Relaxed structures: Al4SiO8

One point defect at a time was put into Al4SiO8: O vacancy (next to 3 Al); Al vacancy (4-fold site); Al interstitial. The perfect cell has 26 atoms. Its lattice was held, and the atoms relaxed.

Al4SiO8 (C2/m), relaxed in PBEsol (VASP):
{"group": "C2/m", "cell": {"a": 11.785, "b": 2.865, "c": 9.052, "beta": 125.36}, "sites": [["Al", "4i", 0.0383, 0.5, 0.719], ["Al", "4i", 0.2418, 0, 0.6399], ["O", "4i", 0.0582, 0.5, 0.9281], ["O", "4i", 0.1117, 0, 0.6972], ["O", "4i", 0.1448, 0.5, 0.4617], ["O", "4i", 0.1573, 0, 0.2122], ["Si", "2a", 0, 0, 0]]}

A neutral O vacancy (next to 3 Al) in Al4SiO8 (C2/m), 26-atom cell, relaxed in PBEsol (VASP):
25
Lattice="0 -5.7302 0 5.8924 -1.4326 -0.0098 0.6658 1.4326 7.3809" pbc="T T T"
O 4.829 -5.731 0.527
O 4.833 -2.864 0.534
O 0.741 -2.867 1.566
O 0.751 0.002 1.567
Al 3.971 -5.732 2.065
Al 3.973 -2.863 2.069
O 2.998 -4.296 2.222
O 2.992 -1.434 2.244
Al 1.179 -4.292 2.661
Al 1.165 -1.438 2.657
O 5.164 -5.747 3.416
O 5.166 -2.847 3.416
O 1.352 -2.866 3.973
O 1.392 0.001 3.972
Al 5.367 -4.298 4.729
Al 5.515 -1.43 4.687
O 3.536 -4.293 5.133
Al 2.644 -2.753 5.292
Al 2.683 -0.122 5.311
O 5.737 -5.745 5.82
O 5.743 -2.849 5.818
O 1.694 -2.868 6.819
O 1.707 0.002 6.825
Si 0.67 -4.299 7.373
Si 6.552 -2.864 7.367

A neutral Al vacancy (4-fold site) in Al4SiO8 (C2/m), 26-atom cell, spin-polarized, relaxed in PBEsol (VASP):
25
Lattice="0 -5.7302 0 5.8924 -1.4326 -0.0098 0.6658 1.4326 7.3809" pbc="T T T"
Si 5.88 -4.291 0.026
O 4.814 -5.724 0.548
O 4.786 -2.872 0.532
O 0.765 -0.016 1.52
O 0.76 -2.859 1.572
Al 3.934 -5.73 2.098
Al 3.958 -2.866 2.091
O 2.975 -4.29 2.222
O 2.98 -1.441 2.241
Al 1.182 -4.307 2.681
Al 1.172 -1.423 2.691
O 5.178 -5.715 3.378
O 5.222 -2.885 3.352
O 1.298 0.007 3.892
O 1.349 -2.867 3.979
Al 5.398 -4.306 4.667
Al 5.486 -1.418 4.669
O 3.669 -4.156 5.145
O 3.726 -1.609 5.135
Al 2.524 -2.861 5.323
O 5.804 -5.724 5.804
O 5.846 -2.856 5.812
O 1.675 -2.851 6.863
O 1.667 0.002 6.904
Si 6.517 -0.002 7.364

A neutral Al interstitial in Al4SiO8 (C2/m), 26-atom cell, spin-polarized, relaxed in PBEsol (VASP):
27
Lattice="0 -5.7302 0 5.8924 -1.4326 -0.0098 0.6658 1.4326 7.3809" pbc="T T T"
O 4.918 -5.748 0.483
O 4.869 -2.908 0.456
Al 3.092 -5.704 0.708
O 0.839 -2.901 1.349
O 0.884 -0.047 1.289
Al 3.837 -2.885 1.879
O 2.961 -4.45 2.144
O 2.966 -1.348 2.218
Al 0.945 -4.329 2.471
Al 1.047 -1.494 2.478
O 5.131 -2.908 3.199
O 5.125 -5.784 3.324
Al 3.228 -0.046 3.509
O 1.331 -0.039 3.694
O 1.325 -2.915 3.82
Al 5.41 -4.329 4.54
Al 5.511 -1.494 4.547
O 3.49 -4.476 4.799
O 3.495 -1.373 4.873
Al 2.62 -2.938 5.14
O 5.572 -5.776 5.729
O 5.616 -2.922 5.67
Al 3.364 -0.118 6.309
O 1.537 -0.075 6.535
O 1.586 -2.914 6.562
Si 6.507 -2.912 7.194
Si 6.506 -0.047 7.195
